Relaxed structures: In2Ga5Sb7

One point defect at a time was put into In2Ga5Sb7: Ga vacancy (site 4 of 5); In vacancy (site 2 of 2); Sb vacancy (site 1 of 7). The perfect cell has 42 atoms. Its lattice was held, and the atoms relaxed.

A neutral Ga vacancy (site 4 of 5) in In2Ga5Sb7 (R3m), 42-atom cell, spin-polarized, relaxed in r2SCAN:
41
Lattice="6.636 -3.8313 0 6.636 3.8313 0 -2.212 1.2771 25.3212" pbc="T T T"
Ga 0.017 -0.001 0.189
Ga 4.433 -0.014 0.189
Ga 8.854 -0.004 0.186
Sb 0.024 -0.014 2.858
Sb 4.448 -0.013 2.858
Sb 8.872 -0.014 2.853
Ga 6.657 1.265 3.746
Ga 11.083 1.248 3.753
Ga 2.249 1.272 3.753
Sb 11.081 1.138 6.415
Sb 2.342 1.328 6.415
Sb 6.49 1.362 6.396
Ga 6.646 -1.256 7.036
Ga 8.835 2.536 7.036
Sb 4.387 2.576 9.431
Sb 6.616 -1.26 9.731
Sb 8.823 2.562 9.731
Ga 8.88 -0.019 10.504
Ga 4.399 0.08 10.482
Ga 6.554 3.814 10.482
Sb 4.413 0.024 13.177
Sb 8.853 -0.003 13.193
Sb 6.61 3.829 13.177
In 4.417 -2.537 14.292
In 2.194 1.274 14.292
In 6.63 1.281 14.293
Sb 4.423 -2.547 17.131
Sb 2.205 1.275 17.131
Sb 6.637 1.276 17.132
In 6.635 -1.275 18.247
In 4.421 2.556 18.233
In 8.846 2.554 18.247
Sb 6.64 -1.278 21.091
Sb 4.425 2.554 21.082
Sb 8.85 2.551 21.091
Ga 4.427 0 21.958
Ga 8.853 -0.003 21.97
Ga 6.638 3.829 21.958
Sb 4.433 -0.004 24.63
Sb 8.859 -0.007 24.645
Sb 6.644 3.825 24.63

A neutral Ga vacancy (site 4 of 5) in In2Ga5Sb7 (R3m), 42-atom cell, spin-polarized, relaxed in PBEsol:
41
Lattice="6.6157 -3.8196 0 6.6157 3.8196 0 -2.2052 1.2732 25.1613" pbc="T T T"
Ga 0.01 0.004 0.213
Ga 4.412 -0.01 0.213
Ga 8.814 0.004 0.213
Sb 0.01 0.001 2.879
Sb 4.415 -0.009 2.879
Sb 8.82 0.001 2.878
Ga 2.227 1.28 3.769
Ga 6.605 1.279 3.766
Ga 11.031 1.251 3.769
Sb 11.031 1.054 6.431
Sb 2.398 1.378 6.431
Sb 6.424 1.384 6.427
Ga 6.618 -1.271 6.955
Ga 8.82 2.543 6.955
Sb 4.403 2.551 9.24
Sb 6.61 -1.268 9.652
Sb 8.813 2.549 9.652
Ga 8.884 -0.037 10.376
Ga 4.403 0.084 10.373
Ga 6.539 3.784 10.373
Sb 4.41 0.024 13.062
Sb 8.843 -0.013 13.065
Sb 6.595 3.808 13.062
In 4.412 -2.532 14.181
In 2.194 1.264 14.181
In 6.628 1.266 14.179
Sb 4.41 -2.539 17.009
Sb 2.198 1.27 17.009
Sb 6.62 1.27 17.008
In 6.616 -1.272 18.131
In 4.41 2.547 18.111
In 8.82 2.545 18.131
Sb 6.616 -1.271 20.964
Sb 4.407 2.548 20.951
Sb 8.819 2.545 20.964
Ga 4.41 0.003 21.827
Ga 8.823 -0.001 21.845
Ga 6.613 3.819 21.827
Sb 4.411 0 24.494
Sb 8.822 -0.001 24.517
Sb 6.616 3.819 24.494

A neutral In vacancy (site 2 of 2) in In2Ga5Sb7 (R3m), 42-atom cell, relaxed in r2SCAN:
41
Lattice="6.636 -3.8313 0 6.636 3.8313 0 -2.212 1.2771 25.3212" pbc="T T T"
Ga 4.422 0.004 0.105
Ga 8.841 0.004 0.097
Ga 6.631 3.831 0.105
Sb 4.43 0 2.784
Sb 8.849 -0.001 2.779
Sb 6.639 3.826 2.784
Ga 4.426 -2.555 3.642
Ga 2.214 1.276 3.642
Ga 6.641 1.274 3.666
Sb 4.436 -2.56 6.313
Sb 2.223 1.27 6.313
Sb 6.652 1.268 6.349
Ga 2.238 -1.275 7.2
Ga 6.647 -1.3 7.2
Ga 4.425 2.554 7.186
Sb 2.252 -1.288 9.871
Sb 6.665 -1.306 9.871
Sb 4.439 2.546 9.852
Ga 4.473 0.002 10.764
Ga 8.866 -0.011 10.772
Ga 6.659 3.788 10.764
Sb 8.479 0.213 13.404
Sb 4.813 0.25 13.409
Sb 6.614 3.369 13.409
In 4.423 -2.54 14.205
In 2.199 1.271 14.205
Sb 6.607 1.294 16.75
Sb 4.402 -2.537 17.103
Sb 2.186 1.288 17.103
In 6.613 -1.135 18.145
In 4.506 2.507 18.144
In 8.714 2.503 18.145
Sb 6.624 -1.263 21.007
Sb 4.417 2.558 21.007
Sb 8.83 2.557 21.007
Ga -0.012 0.008 21.874
Ga 4.411 0.006 21.874
Ga 8.835 0.008 21.875
Sb -0.003 0.006 24.558
Sb 4.417 0 24.558
Sb 8.845 0.002 24.559

A neutral In vacancy (site 2 of 2) in In2Ga5Sb7 (R3m), 42-atom cell, relaxed in PBEsol:
41
Lattice="6.6157 -3.8196 0 6.6157 3.8196 0 -2.2052 1.2732 25.1613" pbc="T T T"
Ga 4.412 0.003 0.095
Ga 8.816 0.003 0.083
Ga 6.614 3.817 0.095
Sb 4.414 0.002 2.771
Sb 8.817 0.002 2.763
Sb 6.616 3.815 2.771
Ga 2.205 1.274 3.627
Ga 11.025 1.273 3.627
Ga 6.618 1.272 3.658
Sb 4.413 -2.549 6.295
Sb 2.209 1.272 6.295
Sb 6.62 1.27 6.34
Ga 2.224 -1.266 7.181
Ga 6.619 -1.294 7.181
Ga 4.4 2.553 7.181
Sb 2.237 -1.27 9.849
Sb 6.628 -1.303 9.849
Sb 4.403 2.551 9.848
Ga 4.451 0.009 10.745
Ga 8.807 0.008 10.749
Ga 6.628 3.78 10.745
Sb 4.874 0.26 13.387
Sb 8.361 0.265 13.388
Sb 6.622 3.288 13.387
In 2.209 1.274 14.068
In 11.028 1.269 14.068
Sb 6.601 1.281 16.549
Sb 2.194 1.281 16.966
Sb 11.014 1.279 16.966
In 6.604 -1.131 17.982
In 4.515 2.486 17.986
In 8.692 2.486 17.982
Sb 6.61 -1.259 20.836
Sb 4.416 2.543 20.841
Sb 8.806 2.544 20.836
Ga -0.004 0.007 21.704
Ga 4.403 0 21.704
Ga 8.817 0.002 21.704
Sb 0 0.007 24.386
Sb 4.404 -0.003 24.386
Sb 8.821 0 24.385

A neutral Sb vacancy (site 1 of 7) in In2Ga5Sb7 (R3m), 42-atom cell, relaxed in r2SCAN:
41
Lattice="6.636 -3.8313 0 6.636 3.8313 0 -2.212 1.2771 25.3212" pbc="T T T"
Sb 0.029 -0.017 2.6
Sb 4.386 -0.02 2.586
Sb 8.846 0.043 2.586
Ga 4.419 -2.552 3.488
Ga 2.212 1.284 3.483
Ga 6.63 1.274 3.483
Sb 4.432 -2.559 6.182
Sb 2.212 1.292 6.18
Sb 6.623 1.27 6.18
Ga 2.209 -1.275 7.038
Ga 6.635 -1.279 7.066
Ga 4.425 2.556 7.066
Sb 2.209 -1.275 9.737
Sb 6.635 -1.279 9.755
Sb 4.426 2.556 9.755
Ga 0.002 -0.001 10.64
Ga 4.421 -0.001 10.619
Ga 8.847 0.003 10.619
Sb 0 0 13.326
Sb 4.423 -0.001 13.296
Sb 8.849 0.001 13.296
In 4.416 -2.549 14.425
In 2.222 1.283 14.423
In 6.636 1.265 14.423
Sb 4.389 -2.534 17.26
Sb 6.637 1.231 17.26
Sb 2.253 1.299 17.26
In 6.639 -1.343 18.402
In 2.159 -1.247 18.398
In 4.482 2.585 18.402
Sb 6.642 -1.388 21.245
Sb 2.127 -1.228 21.242
Sb 4.523 2.605 21.245
Ga 4.43 -0.003 21.904
Ga 8.854 -0.004 21.904
Ga 0.012 -0.007 22.691
Sb 4.429 0.006 24.54
Sb 8.845 -0.007 24.54
Ga -2.079 1.201 25.21
Ga 2.046 1.175 25.187
Ga 6.642 1.472 25.187

A neutral Sb vacancy (site 1 of 7) in In2Ga5Sb7 (R3m), 42-atom cell, relaxed in PBEsol:
41
Lattice="6.6157 -3.8196 0 6.6157 3.8196 0 -2.2052 1.2732 25.1613" pbc="T T T"
Sb 0.031 -0.018 2.533
Sb 4.372 -0.019 2.529
Sb 8.819 0.043 2.529
Ga 4.408 -2.545 3.426
Ga 2.203 1.277 3.424
Ga 6.611 1.273 3.424
Sb 4.42 -2.552 6.117
Sb 2.204 1.291 6.116
Sb 6.599 1.265 6.116
Ga 2.201 -1.271 6.965
Ga 6.613 -1.275 7.002
Ga 4.411 2.549 7.002
Sb 2.2 -1.27 9.663
Sb 6.613 -1.276 9.687
Sb 4.412 2.55 9.687
Ga 4.406 -0.001 10.541
Ga 8.819 0.004 10.541
Ga 0.002 -0.001 10.57
Sb 4.408 -0.002 13.216
Sb 8.822 0.003 13.216
Sb 0.001 -0.001 13.255
In 4.4 -2.54 14.352
In 2.218 1.282 14.35
In 6.615 1.258 14.35
Sb 4.363 -2.519 17.176
Sb 6.616 1.214 17.176
Sb 2.257 1.302 17.176
In 6.618 -1.356 18.326
In 2.137 -1.234 18.324
In 4.483 2.586 18.326
Sb 6.619 -1.416 21.158
Sb 2.089 -1.206 21.155
Sb 4.536 2.615 21.158
Ga 4.414 -0.001 21.763
Ga 8.824 -0.003 21.763
Ga 0.003 -0.002 22.738
Sb 4.414 0 24.393
Sb 8.822 -0.003 24.393
Ga -1.985 1.146 24.98
Ga 1.983 1.14 24.975
Ga 6.62 1.532 24.975
